Relaxed structures: CaV4O10

In CaV4O10, one V atom in 8 (site 1 of 4) was replaced by Zr or W. All runs used one cell of 30 atoms, in which the atoms and the lattice relaxed.

Zr substituting for V (site 1 of 4) in CaV4O10 (Pm), 1 in 8, spin-polarized, relaxed in r2SCAN:
30
Lattice="-3.6011 -0.0117 -4.6521 -3.6011 0.0117 4.6521 3.6011 11.6815 0.0276" pbc="T T T"
Ca 0 11.617 -4.596
O -1.783 8.024 -3.062
O 0 9.698 -3.09
O -3.601 1.777 -2.956
O -1.837 3.589 -2.963
V -1.801 1.723 -2.519
V -1.803 9.881 -2.472
O -3.601 3.935 -1.042
O -5.494 1.44 -0.909
O -1.708 1.44 -0.909
O -1.784 10.193 -0.859
O 1.784 10.193 -0.859
O -3.601 7.853 -0.586
O 0 7.533 -0.407
O 0 4.182 -0.073
Ca 0 11.663 -0.016
Zr -3.601 4.053 0.796
V -3.601 7.704 0.992
V 0 7.655 1.16
O -3.601 6.03 1.315
O -3.601 1.93 1.455
V 0 4.243 1.521
O -1.745 11.658 1.5
O 1.745 11.658 1.5
O -1.818 8.036 1.59
O 0 9.637 1.559
O -1.765 3.601 1.689
O 0 5.994 1.784
V -1.8 1.735 2.133
V -1.798 9.892 2.18

Zr substituting for V (site 1 of 4) in CaV4O10 (Pm), 1 in 8, spin-polarized, relaxed in PBEsol:
30
Lattice="-3.6064 -0.0119 -4.5656 -3.6064 0.0119 4.5656 3.6064 11.7088 0.0275" pbc="T T T"
O -1.752 8.086 -2.984
O 0 9.791 -2.978
O -3.606 1.728 -2.875
O -1.814 3.569 -2.88
V -1.804 1.723 -2.492
V -1.805 9.923 -2.462
O -3.606 3.898 -1.028
O -5.512 1.427 -0.877
O -1.701 1.427 -0.877
O -1.791 10.227 -0.846
O 1.791 10.227 -0.846
O -3.606 7.903 -0.574
O 0 7.631 -0.445
Ca -3.606 0.013 -0.088
O 0 4.084 -0.082
Ca -3.606 11.67 0.039
Zr -3.606 4.048 0.813
V -3.606 7.706 1.007
V 0 7.699 1.133
O -3.606 6.03 1.279
O -3.606 1.906 1.411
V 0 4.261 1.513
O -1.735 11.669 1.473
O 1.735 11.669 1.473
O -1.854 8.098 1.582
O 0 9.687 1.569
O -1.792 3.581 1.685
O 0 5.987 1.697
V -1.803 1.735 2.074
V -1.802 9.935 2.104

W substituting for V (site 1 of 4) in CaV4O10 (Pm), 1 in 8, spin-polarized, relaxed in r2SCAN:
30
Lattice="-3.6288 0.0205 -4.6607 -3.6288 -0.0205 4.6607 3.6288 11.4317 -0.0486" pbc="T T T"
Ca 0 11.446 -4.688
O -3.629 1.987 -3.172
O -1.813 3.643 -3.068
O -1.835 7.833 -3.081
O 0 9.494 -3.115
V -1.847 1.751 -2.469
V -1.829 9.665 -2.533
O -5.379 1.447 -0.855
O -1.878 1.447 -0.855
O -1.817 9.967 -0.92
O 1.817 9.967 -0.92
O 0 3.888 -0.68
O -3.629 3.99 -0.574
O -3.629 7.52 -0.566
O 0 7.525 -0.534
Ca 0 11.392 -0.004
V 0 3.922 0.917
V 0 7.399 1.042
V -3.629 7.56 1.011
W -3.629 4.015 1.123
O 0 5.701 1.366
O -3.629 5.749 1.535
O -1.821 11.401 1.456
O 1.821 11.401 1.456
O -3.629 1.969 1.606
O -1.816 3.623 1.593
O -1.794 7.812 1.58
O 0 9.48 1.582
V -1.8 9.644 2.127
V -1.782 1.73 2.192

W substituting for V (site 1 of 4) in CaV4O10 (Pm), 1 in 8, spin-polarized, relaxed in PBEsol:
30
Lattice="-3.6279 0.012 -4.5649 -3.6279 -0.012 4.5649 3.6279 11.432 -0.0267" pbc="T T T"
O -3.628 1.974 -3.095
O -1.836 3.617 -3.005
O -1.842 7.832 -2.986
O 0 9.504 -3.017
V -1.828 9.656 -2.475
V -1.851 1.729 -2.442
O -1.829 9.968 -0.857
O 1.829 9.968 -0.857
O -5.369 1.446 -0.82
O -1.887 1.446 -0.82
O 0 3.883 -0.711
O -3.628 3.998 -0.555
O 0 7.566 -0.557
O -3.628 7.519 -0.538
Ca -3.628 11.419 -0.024
Ca 0 11.379 -0.006
V 0 3.944 0.896
V 0 7.417 1.023
V -3.628 7.557 1.043
W -3.628 4.018 1.146
O 0 5.684 1.302
O -3.628 5.764 1.536
O -1.815 11.409 1.461
O 1.815 11.409 1.461
O -3.628 1.97 1.611
O -1.792 3.605 1.559
O -1.786 7.82 1.578
O 0 9.489 1.558
V -1.777 1.717 2.123
V -1.8 9.644 2.089
